Relaxed structures: Ga2Mg5Bi

Biaxial strain was applied to Ga2Mg5Bi in the (001) plane. Positive strain is tensile. The atoms and the rest of the lattice relaxed, so that the only stress is the imposed one.

Ga2Mg5Bi (I4/mmm), relaxed in r2SCAN (VASP):
{"group": "I4/mmm", "cell": {"a": 6.303, "c": 8.649}, "sites": [["Bi", "2b", 0, 0, 0.5], ["Ga", "4c", 0, 0.5, 0], ["Mg", "2a", 0, 0, 0], ["Mg", "8f", 0.25, 0.25, 0.25]]}

Ga2Mg5Bi (I4/mmm), relaxed in PBEsol (VASP):
{"group": "I4/mmm", "cell": {"a": 6.302, "c": 8.643}, "sites": [["Bi", "2b", 0, 0, 0.5], ["Ga", "4c", 0, 0.5, 0], ["Mg", "2a", 0, 0, 0], ["Mg", "8f", 0.25, 0.25, 0.25]]}

Ga2Mg5Bi (I4/mmm), -0.8% biaxial strain in the (001) plane, relaxed in r2SCAN (VASP):
{"group": "I4/mmm", "cell": {"a": 6.252, "c": 8.705}, "sites": [["Bi", "2b", 0, 0, 0.5], ["Ga", "4c", 0, 0.5, 0], ["Mg", "2a", 0, 0, 0], ["Mg", "8f", 0.25, 0.25, 0.25]]}

Ga2Mg5Bi (I4/mmm), -0.8% biaxial strain in the (001) plane, relaxed in PBEsol (VASP):
{"group": "I4/mmm", "cell": {"a": 6.251, "c": 8.704}, "sites": [["Bi", "2b", 0, 0, 0.5], ["Ga", "4c", 0, 0.5, 0], ["Mg", "2a", 0, 0, 0], ["Mg", "8f", 0.25, 0.25, 0.25]]}

Ga2Mg5Bi (I4/mmm), +0.8% biaxial strain in the (001) plane, relaxed in r2SCAN (VASP):
{"group": "I4/mmm", "cell": {"a": 6.353, "c": 8.591}, "sites": [["Bi", "2b", 0, 0, 0.5], ["Ga", "4c", 0, 0.5, 0], ["Mg", "2a", 0, 0, 0], ["Mg", "8f", 0.25, 0.25, 0.25]]}

Ga2Mg5Bi (I4/mmm), +0.8% biaxial strain in the (001) plane, relaxed in PBEsol (VASP):
{"group": "I4/mmm", "cell": {"a": 6.352, "c": 8.584}, "sites": [["Bi", "2b", 0, 0, 0.5], ["Ga", "4c", 0, 0.5, 0], ["Mg", "2a", 0, 0, 0], ["Mg", "8f", 0.25, 0.25, 0.25]]}

Ga2Mg5Bi (I4/mmm), +1.6% biaxial strain in the (001) plane, relaxed in r2SCAN (VASP):
{"group": "I4/mmm", "cell": {"a": 6.404, "c": 8.536}, "sites": [["Bi", "2b", 0, 0, 0.5], ["Ga", "4c", 0, 0.5, 0], ["Mg", "2a", 0, 0, 0], ["Mg", "8f", 0.25, 0.25, 0.25]]}

Ga2Mg5Bi (I4/mmm), +1.6% biaxial strain in the (001) plane, relaxed in PBEsol (VASP):
{"group": "I4/mmm", "cell": {"a": 6.403, "c": 8.515}, "sites": [["Bi", "2b", 0, 0, 0.5], ["Ga", "4c", 0, 0.5, 0], ["Mg", "2a", 0, 0, 0], ["Mg", "8f", 0.25, 0.25, 0.25]]}

Ga2Mg5Bi (I4/mmm), +1.6% biaxial strain in the (001) plane, other dimensions held, relaxed in r2SCAN (VASP):
{"group": "I4/mmm", "cell": {"a": 6.404, "c": 8.648}, "sites": [["Bi", "2b", 0, 0, 0.5], ["Ga", "4c", 0, 0.5, 0], ["Mg", "2a", 0, 0, 0], ["Mg", "8f", 0.25, 0.25, 0.25]]}

Ga2Mg5Bi (I4/mmm), +1.6% biaxial strain in the (001) plane, other dimensions held, relaxed in PBEsol (VASP):
{"group": "I4/mmm", "cell": {"a": 6.403, "c": 8.644}, "sites": [["Bi", "2b", 0, 0, 0.5], ["Ga", "4c", 0, 0.5, 0], ["Mg", "2a", 0, 0, 0], ["Mg", "8f", 0.25, 0.25, 0.25]]}
